Relaxed structures: LaScH4

One point defect at a time was put into LaScH4: H vacancy (4-fold site); Sc vacancy; La vacancy. The perfect cell has 24 atoms. Its lattice was held, and the atoms relaxed.

A neutral H vacancy (4-fold site) in LaScH4 (R-3m), 24-atom cell, relaxed in PBE (VASP):
{"group": "R3m", "cell": {"a": 7.343, "c": 18.442}, "sites": [["H", "3a", 0, 0, 0.3673], ["H", "3a", 0, 0, 0.6342], ["H", "3a", 0, 0, 0.8881], ["H", "9b", 0.167, 0.334, 0.2232], ["H", "9b", 0.1671, 0.3342, 0.4442], ["H", "9b", 0.1671, 0.3342, 0.966], ["H", "9b", 0.1684, 0.3368, 0.7001], ["La", "3a", 0, 0, 0.5005], ["La", "9b", 0.1677, 0.3353, 0.8333], ["Sc", "3a", 0, 0, 0.997], ["Sc", "9b", 0.0016, 0.5008, 0.0006]]}

A neutral Sc vacancy in LaScH4 (R-3m), 24-atom cell, relaxed in PBE (VASP):
{"group": "R-3m", "cell": {"a": 7.343, "c": 18.442}, "sites": [["H", "6c", 0, 0, 0.1193], ["H", "6c", 0, 0, 0.3721], ["H", "18h", 0.0043, 0.5022, 0.111], ["H", "18h", 0.0521, 0.5261, 0.3706], ["La", "3b", 0, 0, 0.5], ["La", "9d", 0, 0.5, 0.5], ["Sc", "9e", 0, 0.5, 0]]}

A neutral La vacancy in LaScH4 (R-3m), 24-atom cell, relaxed in PBE (VASP):
{"group": "R-3m", "cell": {"a": 7.343, "c": 18.442}, "sites": [["H", "6c", 0, 0, 0.1473], ["H", "6c", 0, 0, 0.3894], ["H", "18h", 0.0072, 0.5036, 0.134], ["H", "18h", 0.0088, 0.5044, 0.3913], ["La", "9e", 0, 0.5, 0], ["Sc", "3b", 0, 0, 0.5], ["Sc", "9d", 0, 0.5, 0.5]]}
